Relaxed structures: Sn2GeSi

Biaxial strain was applied to Sn2GeSi in the (0001) plane. Positive strain is tensile. Indices refer to the conventional cell of the ordered crystal (R3m). On the cubic axes of the simpler crystal in which Si and Ge aren't told apart, (0001) is of the type {111}. The atoms and the rest of the lattice relaxed, so that the only stress is the imposed one.

Sn2GeSi (R3m), relaxed in r2SCAN (VASP):
{"group": "R3m", "cell": {"a": 4.292, "c": 21.019}, "sites": [["Ge", "3a", 0, 0, 0.1251], ["Si", "3a", 0, 0, 0.6249], ["Sn", "3a", 0, 0, 0.2512], ["Sn", "3a", 0, 0, 0.7488]]}

Sn2GeSi (R3m), relaxed in LDA (VASP):
{"group": "R3m", "cell": {"a": 4.266, "c": 20.881}, "sites": [["Ge", "3a", 0, 0, 0.1251], ["Si", "3a", 0, 0, 0.6249], ["Sn", "3a", 0, 0, 0.2511], ["Sn", "3a", 0, 0, 0.749]]}

Sn2GeSi (R3m), -3% biaxial strain in the (0001) plane, relaxed in r2SCAN (VASP):
{"group": "R3m", "cell": {"a": 4.163, "c": 21.303}, "sites": [["Ge", "3a", 0, 0, 0.8738], ["Si", "3a", 0, 0, 0.3741], ["Sn", "3a", 0, 0, 0.2523], ["Sn", "3a", 0, 0, 0.7499]]}

Sn2GeSi (R3m), -3% biaxial strain in the (0001) plane, relaxed in PBEsol (Quantum ESPRESSO):
{"group": "R3m", "cell": {"a": 4.15, "c": 21.289}, "sites": [["Ge", "3a", 0, 0, 0.1264], ["Si", "3a", 0, 0, 0.626], ["Sn", "3a", 0, 0, 0.2501], ["Sn", "3a", 0, 0, 0.7475]]}

Sn2GeSi (R3m), -3% biaxial strain in the (0001) plane, relaxed in LDA (VASP):
{"group": "R3m", "cell": {"a": 4.138, "c": 21.235}, "sites": [["Ge", "3a", 0, 0, 0.1264], ["Si", "3a", 0, 0, 0.6261], ["Sn", "3a", 0, 0, 0.2499], ["Sn", "3a", 0, 0, 0.7476]]}

Sn2GeSi (R3m), -1.5% biaxial strain in the (0001) plane, relaxed in r2SCAN (VASP):
{"group": "R3m", "cell": {"a": 4.227, "c": 21.155}, "sites": [["Ge", "3a", 0, 0, 0.8743], ["Si", "3a", 0, 0, 0.3747], ["Sn", "3a", 0, 0, 0.2517], ["Sn", "3a", 0, 0, 0.7493]]}

Sn2GeSi (R3m), -1.5% biaxial strain in the (0001) plane, relaxed in PBEsol (Quantum ESPRESSO):
{"group": "R3m", "cell": {"a": 4.214, "c": 21.105}, "sites": [["Ge", "3a", 0, 0, 0.8743], ["Si", "3a", 0, 0, 0.3746], ["Sn", "3a", 0, 0, 0.2518], ["Sn", "3a", 0, 0, 0.7493]]}

Sn2GeSi (R3m), -1.5% biaxial strain in the (0001) plane, relaxed in LDA (VASP):
{"group": "R3m", "cell": {"a": 4.202, "c": 21.048}, "sites": [["Ge", "3a", 0, 0, 0.1257], ["Si", "3a", 0, 0, 0.6254], ["Sn", "3a", 0, 0, 0.2505], ["Sn", "3a", 0, 0, 0.7484]]}

Sn2GeSi (R3m), +1.5% biaxial strain in the (0001) plane, relaxed in r2SCAN (VASP):
{"group": "R3m", "cell": {"a": 4.356, "c": 20.886}, "sites": [["Ge", "3a", 0, 0, 0.1245], ["Si", "3a", 0, 0, 0.6244], ["Sn", "3a", 0, 0, 0.2517], ["Sn", "3a", 0, 0, 0.7494]]}

Sn2GeSi (R3m), +1.5% biaxial strain in the (0001) plane, relaxed in PBEsol (Quantum ESPRESSO):
{"group": "R3m", "cell": {"a": 4.343, "c": 20.792}, "sites": [["Ge", "3a", 0, 0, 0.8755], ["Si", "3a", 0, 0, 0.3757], ["Sn", "3a", 0, 0, 0.2506], ["Sn", "3a", 0, 0, 0.7482]]}

Sn2GeSi (R3m), +1.5% biaxial strain in the (0001) plane, relaxed in LDA (VASP):
{"group": "R3m", "cell": {"a": 4.33, "c": 20.72}, "sites": [["Ge", "3a", 0, 0, 0.1245], ["Si", "3a", 0, 0, 0.6243], ["Sn", "3a", 0, 0, 0.2517], ["Sn", "3a", 0, 0, 0.7496]]}

Sn2GeSi (R3m), +3% biaxial strain in the (0001) plane, relaxed in r2SCAN (VASP):
{"group": "R3m", "cell": {"a": 4.42, "c": 20.765}, "sites": [["Ge", "3a", 0, 0, 0.876], ["Si", "3a", 0, 0, 0.376], ["Sn", "3a", 0, 0, 0.2502], ["Sn", "3a", 0, 0, 0.7479]]}

Sn2GeSi (R3m), +3% biaxial strain in the (0001) plane, relaxed in PBEsol (Quantum ESPRESSO):
{"group": "R3m", "cell": {"a": 4.407, "c": 20.624}, "sites": [["Ge", "3a", 0, 0, 0.8762], ["Si", "3a", 0, 0, 0.3763], ["Sn", "3a", 0, 0, 0.25], ["Sn", "3a", 0, 0, 0.7476]]}

Sn2GeSi (R3m), +3% biaxial strain in the (0001) plane, relaxed in LDA (VASP):
{"group": "R3m", "cell": {"a": 4.394, "c": 20.544}, "sites": [["Ge", "3a", 0, 0, 0.1238], ["Si", "3a", 0, 0, 0.6237], ["Sn", "3a", 0, 0, 0.2524], ["Sn", "3a", 0, 0, 0.7502]]}

Sn2GeSi (R3m), +3% biaxial strain in the (0001) plane, other dimensions held, relaxed in r2SCAN (VASP):
{"group": "R3m", "cell": {"a": 4.42, "c": 21.018}, "sites": [["Ge", "3a", 0, 0, 0.8757], ["Si", "3a", 0, 0, 0.3757], ["Sn", "3a", 0, 0, 0.2505], ["Sn", "3a", 0, 0, 0.7482]]}

Sn2GeSi (R3m), +3% biaxial strain in the (0001) plane, other dimensions held, relaxed in PBEsol (Quantum ESPRESSO):
{"group": "R3m", "cell": {"a": 4.407, "c": 20.947}, "sites": [["Ge", "3a", 0, 0, 0.8757], ["Si", "3a", 0, 0, 0.3758], ["Sn", "3a", 0, 0, 0.2505], ["Sn", "3a", 0, 0, 0.748]]}

Sn2GeSi (R3m), +3% biaxial strain in the (0001) plane, other dimensions held, relaxed in LDA (VASP):
{"group": "R3m", "cell": {"a": 4.394, "c": 20.881}, "sites": [["Ge", "3a", 0, 0, 0.1243], ["Si", "3a", 0, 0, 0.6242], ["Sn", "3a", 0, 0, 0.2518], ["Sn", "3a", 0, 0, 0.7497]]}
